Relaxed structures: Bi2Sb2Ga2Te9

In a sheet of Bi2Sb2Ga2Te9, one Sb atom in 4 was replaced by Ge or Sn. All runs used one cell of 30 atoms, in which the atoms and the in-plane lattice relaxed.

A sheet of Bi2Sb2Ga2Te9, relaxed in r2SCAN:
30
Lattice="2.3882 11.2486 0 -8.5256 -0.1947 0 0 0 20.7173" pbc="T T F"
Te -6.281 2.22 6.377
Te -2.018 2.317 6.377
Te -5.842 9.453 6.82
Te -1.58 9.551 6.82
Te -3.701 5.951 6.872
Te 0.562 6.048 6.872
Ga -5.826 4.472 7.73
Ga -1.564 4.57 7.73
Bi -4.177 1.128 8.267
Bi 0.086 1.226 8.267
Sb -3.868 8.438 8.602
Sb 0.395 8.535 8.602
Te -4.648 3.732 9.991
Te -0.385 3.83 9.991
Te -6.394 -0.146 10.359
Te -2.131 -0.049 10.359
Te -5.752 7.224 10.726
Te -1.489 7.321 10.726
Sb -6.532 2.519 12.116
Sb -2.27 2.616 12.116
Bi -6.223 9.828 12.451
Bi -1.96 9.926 12.451
Ga -4.574 6.484 12.987
Ga -0.311 6.582 12.987
Te -6.699 5.006 13.846
Te -2.436 5.103 13.846
Te -4.558 1.503 13.898
Te -0.295 1.601 13.898
Te -4.119 8.737 14.34
Te 0.144 8.834 14.34

A sheet of Bi2Sb2Ga2Te9, relaxed in PBEsol:
30
Lattice="2.3227 11.0532 0 -8.4105 -0.1661 0 0 0 20.7173" pbc="T T F"
Te -6.21 2.195 6.4
Te -2.005 2.278 6.4
Te -3.674 5.894 6.885
Te 0.531 5.977 6.885
Te -5.815 9.296 6.861
Te -1.61 9.379 6.861
Ga -5.774 4.429 7.775
Ga -1.569 4.512 7.775
Bi -4.126 1.115 8.288
Bi 0.079 1.198 8.288
Sb -3.842 8.297 8.664
Sb 0.363 8.38 8.664
Te -4.522 3.731 10.014
Te -0.317 3.814 10.014
Te -6.308 -0.125 10.359
Te -2.103 -0.042 10.359
Te -5.771 7.073 10.703
Te -1.566 7.156 10.703
Sb -6.451 2.507 12.053
Sb -2.246 2.59 12.053
Bi -6.167 9.69 12.429
Bi -1.961 9.773 12.429
Ga -4.519 6.376 12.942
Ga -0.314 6.459 12.942
Te -6.619 4.91 13.832
Te -2.414 4.994 13.832
Te -4.478 1.508 13.856
Te -0.273 1.591 13.856
Te -4.083 8.609 14.317
Te 0.122 8.692 14.317

A sheet of Bi2Sb2Ga2Te9, relaxed in HSE06:
30
Lattice="2.3878 11.2005 0 -8.4978 -0.1994 0 0 0 20.7173" pbc="T T F"
Te -6.276 2.201 6.407
Te -2.027 2.3 6.407
Te -5.827 9.401 6.845
Te -1.578 9.501 6.845
Te -3.712 5.932 6.897
Te 0.537 6.032 6.897
Ga -5.835 4.453 7.761
Ga -1.586 4.553 7.761
Bi -4.173 1.116 8.28
Bi 0.076 1.216 8.28
Sb -3.862 8.394 8.615
Sb 0.387 8.494 8.615
Te -4.624 3.711 9.997
Te -0.375 3.81 9.997
Te -6.373 -0.15 10.359
Te -2.124 -0.05 10.359
Te -5.735 7.191 10.72
Te -1.486 7.29 10.72
Sb -6.497 2.507 12.102
Sb -2.248 2.607 12.102
Bi -6.186 9.785 12.437
Bi -1.937 9.885 12.437
Ga -4.524 6.448 12.956
Ga -0.275 6.548 12.956
Te -6.647 4.97 13.821
Te -2.398 5.069 13.821
Te -4.532 1.5 13.873
Te -0.283 1.6 13.873
Te -4.083 8.701 14.311
Te 0.166 8.8 14.311

Ge substituting for Sb in a sheet of Bi2Sb2Ga2Te9, 1 in 4, relaxed in r2SCAN:
30
Lattice="2.0515 11.1274 0 -8.4779 0.0513 0 0 0 20.7173" pbc="T T F"
Te -6.411 2.335 6.335
Te -2.156 2.308 6.355
Te -3.87 5.99 6.849
Te 0.363 5.972 6.811
Te -6.651 9.648 6.798
Te -2.42 9.566 6.849
Ga -5.997 4.587 7.681
Ga -1.787 4.563 7.71
Bi -0.081 1.207 8.258
Bi -4.327 1.251 8.261
Sb -0.081 8.456 8.535
Sb -4.32 8.534 8.695
Te -0.478 3.931 9.926
Te -4.842 3.88 9.979
Te -4.372 11.116 10.333
Te -0.156 11.132 10.354
Te -6.82 7.294 10.785
Te -2.572 7.275 10.77
Sb -2.133 2.733 12.08
Ge -6.246 2.78 12.364
Bi -6.473 9.936 12.393
Bi -2.257 9.977 12.492
Ga -3.904 6.587 12.972
Ga 0.356 6.558 13.012
Te -0.053 1.696 13.721
Te -6.003 5.136 13.892
Te -1.782 5.155 13.878
Te -4.437 1.578 13.967
Te -4.356 8.81 14.349
Te -0.08 8.816 14.357

Ge substituting for Sb in a sheet of Bi2Sb2Ga2Te9, 1 in 4, relaxed in PBEsol:
30
Lattice="2.0367 10.9098 0 -8.2531 0.0202 0 0 0 20.7173" pbc="T T F"
Te -6.239 2.335 6.356
Te -2.108 2.399 6.448
Te -3.884 5.983 6.783
Te -2.272 9.328 6.835
Te -6.41 9.369 6.858
Te 0.131 5.846 6.979
Ga -5.922 4.556 7.792
Bi -4.183 1.18 8.24
Ga -2.051 4.475 8.159
Bi -0.038 1.218 8.293
Sb -4.217 8.301 8.662
Sb -0.075 8.253 8.66
Te -4.343 3.865 9.924
Te -0.134 3.82 10.07
Te -6.235 0.023 10.346
Te -2.122 0.033 10.357
Te -2.343 7.04 10.721
Te -6.462 7.078 10.727
Ge -6.21 2.652 12.05
Sb -2.048 2.656 12.071
Bi -6.229 9.748 12.404
Bi -2.126 9.75 12.433
Ga -3.854 6.382 12.865
Ga 0.292 6.398 12.894
Te -4.337 1.6 13.776
Te 0.025 1.637 13.764
Te -5.899 4.913 13.765
Te -1.767 4.999 13.895
Te -4.182 8.587 14.31
Te -0.04 8.614 14.324

Ge substituting for Sb in a sheet of Bi2Sb2Ga2Te9, 1 in 4, relaxed in HSE06:
30
Lattice="2.0427 11.0772 0 -8.4633 0.0551 0 0 0 20.7173" pbc="T T F"
Te -6.408 2.311 6.365
Te -2.153 2.288 6.386
Te -6.654 9.599 6.827
Te 0.351 5.949 6.853
Te -3.878 5.964 6.901
Te -2.425 9.506 6.883
Ga -6.01 4.558 7.718
Ga -1.802 4.536 7.753
Bi -4.32 1.221 8.26
Bi -0.087 1.169 8.265
Sb -0.077 8.415 8.571
Sb -4.296 8.49 8.739
Te -0.452 3.913 9.943
Te -4.794 3.856 9.988
Te -4.364 11.075 10.343
Te -0.165 11.079 10.352
Te -6.791 7.279 10.774
Te -2.548 7.254 10.758
Sb -2.122 2.75 12.035
Ge -6.207 2.759 12.312
Bi -6.471 9.91 12.381
Bi -2.26 9.962 12.506
Ga -3.927 6.569 12.928
Ga 0.334 6.535 12.977
Te -0.047 1.722 13.658
Te -6.008 5.108 13.842
Te -1.798 5.135 13.832
Te -4.437 1.579 13.952
Te -4.364 8.782 14.321
Te -0.087 8.788 14.335

Sn substituting for Sb in a sheet of Bi2Sb2Ga2Te9, 1 in 4, relaxed in r2SCAN (doubtful: the cells may differ in a second way, such as a distortion that only some of them made, so their differences needn't come from the stated change):
30
Lattice="1.9012 11.1615 0 -8.4927 0.1684 0 0 0 20.7173" pbc="T T F"
Te -2.241 2.415 6.368
Te -6.481 2.486 6.357
Te 1.604 9.553 6.826
Te -2.643 9.657 6.823
Te -4.792 6.137 6.86
Te -0.557 6.054 6.877
Ga -6.912 4.747 7.698
Ga -2.688 4.659 7.736
Bi -0.086 1.232 8.254
Bi -4.331 1.32 8.266
Sb -0.358 8.532 8.625
Sb -4.619 8.654 8.612
Te 0.413 3.835 9.969
Te -3.863 3.917 10.008
Te -4.474 11.278 10.339
Te -2.118 0.043 10.36
Te -2.736 7.41 10.74
Te -6.971 7.483 10.719
Sb -1.935 2.699 12.137
Sn -6.235 2.78 12.115
Bi -2.272 10.002 12.431
Bi -6.511 10.118 12.474
Ga 0.352 6.589 12.991
Ga -3.906 6.668 13.008
Te -6.032 5.281 13.833
Te 0.236 1.557 13.927
Te -3.973 1.712 13.852
Te -1.774 5.194 13.857
Te -0.123 8.84 14.34
Te -4.352 8.929 14.356

Sn substituting for Sb in a sheet of Bi2Sb2Ga2Te9, 1 in 4, relaxed in PBEsol (doubtful: the cells may differ in a second way, such as a distortion that only some of them made, so their differences needn't come from the stated change):
30
Lattice="1.912 10.9693 0 -8.3653 0.1356 0 0 0 20.7173" pbc="T T F"
Te -6.371 2.412 6.375
Te -2.193 2.358 6.39
Te -4.679 6.038 6.868
Te -0.511 5.979 6.882
Te -2.543 9.447 6.869
Te -6.727 9.51 6.86
Ga -6.763 4.649 7.754
Ga -2.594 4.578 7.798
Bi -0.08 1.199 8.272
Bi -4.265 1.271 8.284
Sb -4.516 8.447 8.678
Sb -0.319 8.365 8.68
Te 0.31 3.83 9.982
Te -3.895 3.889 10.029
Te -4.371 11.057 10.339
Te -2.09 0.037 10.355
Te -2.586 7.213 10.715
Te -6.762 7.272 10.709
Sn -6.135 2.732 12.038
Sb -1.912 2.66 12.067
Bi -2.206 9.837 12.416
Bi -6.383 9.919 12.446
Ga -3.84 6.527 12.961
Ga 0.358 6.461 12.962
Te -3.928 1.67 13.82
Te -5.924 5.132 13.832
Te -1.737 5.062 13.846
Te 0.23 1.561 13.871
Te -0.1 8.695 14.325
Te -4.265 8.767 14.333

Sn substituting for Sb in a sheet of Bi2Sb2Ga2Te9, 1 in 4, relaxed in HSE06 (doubtful: the cells may differ in a second way, such as a distortion that only some of them made, so their differences needn't come from the stated change):
30
Lattice="1.8861 11.1122 0 -8.4656 0.1746 0 0 0 20.7173" pbc="T T F"
Te -2.22 2.401 6.396
Te -6.444 2.475 6.385
Te -2.633 9.615 6.845
Te -0.533 6.039 6.904
Te -4.75 6.126 6.881
Te 1.599 9.499 6.852
Ga -6.861 4.738 7.724
Ga -2.652 4.644 7.768
Bi -0.075 1.223 8.266
Bi -4.306 1.311 8.28
Sb -0.35 8.489 8.646
Sb -4.603 8.618 8.616
Te 0.404 3.813 9.969
Te -3.862 3.901 10.015
Te -4.469 11.233 10.338
Te -2.11 0.045 10.36
Te -2.73 7.385 10.738
Te -6.948 7.456 10.712
Sb -1.94 2.698 12.118
Sn -6.237 2.767 12.108
Bi -2.283 9.962 12.415
Bi -6.51 10.086 12.465
Ga -3.928 6.639 12.982
Ga 0.316 6.559 12.962
Te -3.966 1.721 13.822
Te -1.797 5.163 13.833
Te -6.045 5.258 13.81
Te 0.21 1.55 13.908
Te -0.147 8.811 14.312
Te -4.36 8.902 14.329
